Relaxed structures: Nb5CoRu5Pt

In Nb5CoRu5Pt, every Nb atom was replaced by Ta or W. Each began in the structure of Nb5CoRu5Pt, and the atoms and the lattice relaxed within its symmetry.

Nb5CoRu5Pt (Imm2), relaxed in r2SCAN+rVV10:
{"group": "Imm2", "cell": {"a": 4.297, "b": 12.805, "c": 6.604}, "sites": [["Co", "2b", 0, 0.5, 0.7148], ["Nb", "2a", 0, 0, 0.0268], ["Nb", "4d", 0, 0.3226, 0.5016], ["Nb", "4d", 0, 0.3596, 0.9943], ["Pt", "2a", 0, 0, 0.4795], ["Ru", "2b", 0, 0.5, 0.2846], ["Ru", "4d", 0, 0.1649, 0.7693], ["Ru", "4d", 0, 0.176, 0.2319]]}

Nb5CoRu5Pt (Imm2), relaxed in HSE06:
{"group": "Imm2", "cell": {"a": 4.255, "b": 12.723, "c": 6.682}, "sites": [["Co", "2b", 0, 0.5, 0.7125], ["Nb", "2a", 0, 0, 0.0178], ["Nb", "4d", 0, 0.3197, 0.4997], ["Nb", "4d", 0, 0.3602, 0.9964], ["Pt", "2a", 0, 0, 0.4857], ["Ru", "2b", 0, 0.5, 0.2875], ["Ru", "4d", 0, 0.1674, 0.7734], ["Ru", "4d", 0, 0.1728, 0.2287]]}

Ta5CoRu5Pt (Imm2), relaxed in PBEsol:
{"group": "Imm2", "cell": {"a": 4.256, "b": 12.722, "c": 6.65}, "sites": [["Co", "2b", 0, 0.5, 0.2826], ["Pt", "2a", 0, 0, 0.5176], ["Ru", "2b", 0, 0.5, 0.7156], ["Ru", "4d", 0, 0.1659, 0.2325], ["Ru", "4d", 0, 0.1736, 0.7677], ["Ta", "2a", 0, 0, 0.979], ["Ta", "4d", 0, 0.3227, 0.4978], ["Ta", "4d", 0, 0.3581, 0.0046]]}

Ta5CoRu5Pt (Imm2), relaxed in r2SCAN+rVV10:
{"group": "Imm2", "cell": {"a": 4.265, "b": 12.754, "c": 6.659}, "sites": [["Co", "2b", 0, 0.5, 0.2832], ["Pt", "2a", 0, 0, 0.5168], ["Ru", "2b", 0, 0.5, 0.7147], ["Ru", "4d", 0, 0.1667, 0.2318], ["Ru", "4d", 0, 0.173, 0.7683], ["Ta", "2a", 0, 0, 0.9802], ["Ta", "4d", 0, 0.3226, 0.4982], ["Ta", "4d", 0, 0.3583, 0.0042]]}

Ta5CoRu5Pt (Imm2), relaxed in HSE06:
{"group": "Imm2", "cell": {"a": 4.252, "b": 12.714, "c": 6.712}, "sites": [["Co", "2b", 0, 0.5, 0.7134], ["Pt", "2a", 0, 0, 0.4881], ["Ru", "2b", 0, 0.5, 0.2868], ["Ru", "4d", 0, 0.1682, 0.7718], ["Ru", "4d", 0, 0.1713, 0.2293], ["Ta", "2a", 0, 0, 0.0146], ["Ta", "4d", 0, 0.321, 0.5006], ["Ta", "4d", 0, 0.3591, 0.9968]]}

W5CoRu5Pt (Imm2), relaxed in PBEsol:
{"group": "Imm2", "cell": {"a": 3.87, "b": 11.662, "c": 7.535}, "sites": [["Co", "2b", 0, 0.5, 0.2483], ["Pt", "2a", 0, 0, 0.5045], ["Ru", "2b", 0, 0.5, 0.7528], ["Ru", "4d", 0, 0.1641, 0.2523], ["Ru", "4d", 0, 0.1651, 0.7492], ["W", "2a", 0, 0, 0.9901], ["W", "4d", 0, 0.3329, 0.0032], ["W", "4d", 0, 0.3407, 0.4974]]}

W5CoRu5Pt (Imm2), relaxed in r2SCAN+rVV10:
{"group": "Imm2", "cell": {"a": 3.88, "b": 11.701, "c": 7.524}, "sites": [["Co", "2b", 0, 0.5, 0.7526], ["Pt", "2a", 0, 0, 0.4953], ["Ru", "2b", 0, 0.5, 0.2468], ["Ru", "4d", 0, 0.1641, 0.747], ["Ru", "4d", 0, 0.1648, 0.251], ["W", "2a", 0, 0, 0.0099], ["W", "4d", 0, 0.3329, 0.9969], ["W", "4d", 0, 0.3414, 0.5027]]}

W5CoRu5Pt (Imm2), relaxed in HSE06:
{"group": "Imm2", "cell": {"a": 3.882, "b": 11.744, "c": 7.46}, "sites": [["Co", "2b", 0, 0.5, 0.2467], ["Pt", "2a", 0, 0, 0.5039], ["Ru", "2b", 0, 0.5, 0.7534], ["Ru", "4d", 0, 0.1642, 0.2548], ["Ru", "4d", 0, 0.1649, 0.7492], ["W", "2a", 0, 0, 0.9899], ["W", "4d", 0, 0.3332, 0.0013], ["W", "4d", 0, 0.3433, 0.4976]]}

W5CoRu5Pt (Imm2), held on the lattice of Nb5CoRu5Pt, spin-polarized, relaxed in r2SCAN:
{"group": "Imm2", "cell": {"a": 4.307, "b": 12.834, "c": 6.626}, "sites": [["Co", "2b", 0, 0.5, 0.7645], ["Pt", "2a", 0, 0, 0.4631], ["Ru", "2b", 0, 0.5, 0.2343], ["Ru", "4d", 0, 0.1595, 0.7493], ["Ru", "4d", 0, 0.1919, 0.2564], ["W", "2a", 0, 0, 0.0282], ["W", "4d", 0, 0.3351, 0.9893], ["W", "4d", 0, 0.3543, 0.51]]}

W5CoRu5Pt (Imm2), held on the lattice of Nb5CoRu5Pt, spin-polarized, relaxed in PBEsol:
{"group": "Imm2", "cell": {"a": 4.284, "b": 12.755, "c": 6.581}, "sites": [["Co", "2b", 0, 0.5, 0.7599], ["Pt", "2a", 0, 0, 0.4628], ["Ru", "2b", 0, 0.5, 0.2344], ["Ru", "4d", 0, 0.1589, 0.7485], ["Ru", "4d", 0, 0.1918, 0.2557], ["W", "2a", 0, 0, 0.0325], ["W", "4d", 0, 0.3372, 0.9867], ["W", "4d", 0, 0.3544, 0.5143]]}

W5CoRu5Pt (Imm2), held on the lattice of Nb5CoRu5Pt, spin-polarized, relaxed in r2SCAN+rVV10:
{"group": "Imm2", "cell": {"a": 4.296, "b": 12.804, "c": 6.605}, "sites": [["Co", "2b", 0, 0.5, 0.764], ["Pt", "2a", 0, 0, 0.4632], ["Ru", "2b", 0, 0.5, 0.2346], ["Ru", "4d", 0, 0.1595, 0.7491], ["Ru", "4d", 0, 0.1916, 0.2559], ["W", "2a", 0, 0, 0.0283], ["W", "4d", 0, 0.3355, 0.9893], ["W", "4d", 0, 0.3537, 0.5106]]}

W5CoRu5Pt (Imm2), held on the lattice of Nb5CoRu5Pt, spin-polarized, relaxed in HSE06 (doubtful):
{"group": "Imm2", "cell": {"a": 4.255, "b": 12.722, "c": 6.682}, "sites": [["Co", "2b", 0, 0.5, 0.7648], ["Pt", "2a", 0, 0, 0.4675], ["Ru", "2b", 0, 0.5, 0.2359], ["Ru", "4d", 0, 0.1609, 0.7469], ["Ru", "4d", 0, 0.1895, 0.2551], ["W", "2a", 0, 0, 0.0283], ["W", "4d", 0, 0.3338, 0.9937], ["W", "4d", 0, 0.3546, 0.5062]]}
